Magnetic moments of YErCoGe2 (C2/m)

The starting structure is that of Y2RhSi2 (C2/m), with the Y on one of its sites replaced by Er, Rh replaced by Co, and Si replaced by Ge.

VASP relaxed the atoms and the lattice in PBE, with PBE PAW potentials (Co, Ge_d, Y_sv, Er_3), a 520 eV cutoff, Gaussian smearing of 0.1 eV and 7×7×3 k-points along the computed cell's own vectors. The spins are collinear and spin–orbit coupling is left out, so no moment has an orbital part. An atom's moment is the part within a sphere round it, so the atoms' moments needn't add up to the cell's.

Computing times, on virtual CPUs of a shared Intel Xeon server
Method | k-points | Work | Runs | Total CPU time
PBE (VASP) | 7×7×3 | 1 cell of 10 atoms, relaxed | 15 | 19 h
A total includes any relaxation, mostly from another method's geometry, and further runs for band edges, spin states, other properties or references, whose cells and meshes can differ.

The 4f electrons of Er are frozen in the core, as in Er³⁺, so no computed moment includes theirs. By Hund's rules the free ion has 9 μB, from spin and orbit together, and a crystal's field can lower that. The PBE formation energy is against the pure elements, each relaxed by the same method, and has no fitted corrections. In a test on known compounds, such values lay typically 0.05 eV per atom from measured enthalpies, and over 0.18 in one case of ten. It doesn't show whether the crystal is stable against other compounds.

The crystal is monoclinic (C2/m). Its 10-atom cell in POSCAR format:
YErCoGe2
1.0
5.1961 -2.0933 0.0266
5.1961 2.0933 0.0266
-4.7418 0 8.9819
Co Ge Y Er
2 4 2 2
Direct
0.274 0.274 0.6526
0.726 0.726 0.3474
0.656 0.656 0.5609
0.5139 0.5139 0.8761
0.344 0.344 0.4391
0.4861 0.4861 0.1239
0.8111 0.8111 0.8851
0.1889 0.1889 0.1149
0.0067 0.0067 0.3337
0.9933 0.9933 0.6663

Spin moments in μB, without the 4f electrons of Er, in the same order of atoms:
PBE: 0.00 0.00 0.00 0.00 0.00 0.00 0.00 0.00 0.00 0.00

Net spin moment of the 10-atom cell, without the 4f electrons of Er: PBE gives 0.00 μB
Formation energy: PBE gives −0.764 eV/atom
Volume: PBE gives 19.59 Å³ per atom

In PBE the state given has no atom with a moment of 0.1 μB or more, and no gap or one of under 0.1 eV. Its spins started with sizes of 2.5 μB on Co. The crystal was first relaxed from a start with parallel spins, and two other patterns of signs were then tried at that geometry. Both ended with much the same moments as the first. An order that wasn't tried may lie lower. The relaxation kept the symmetry of the atoms and their starting spins. Any distortions of under 0.02 Å were then averaged out.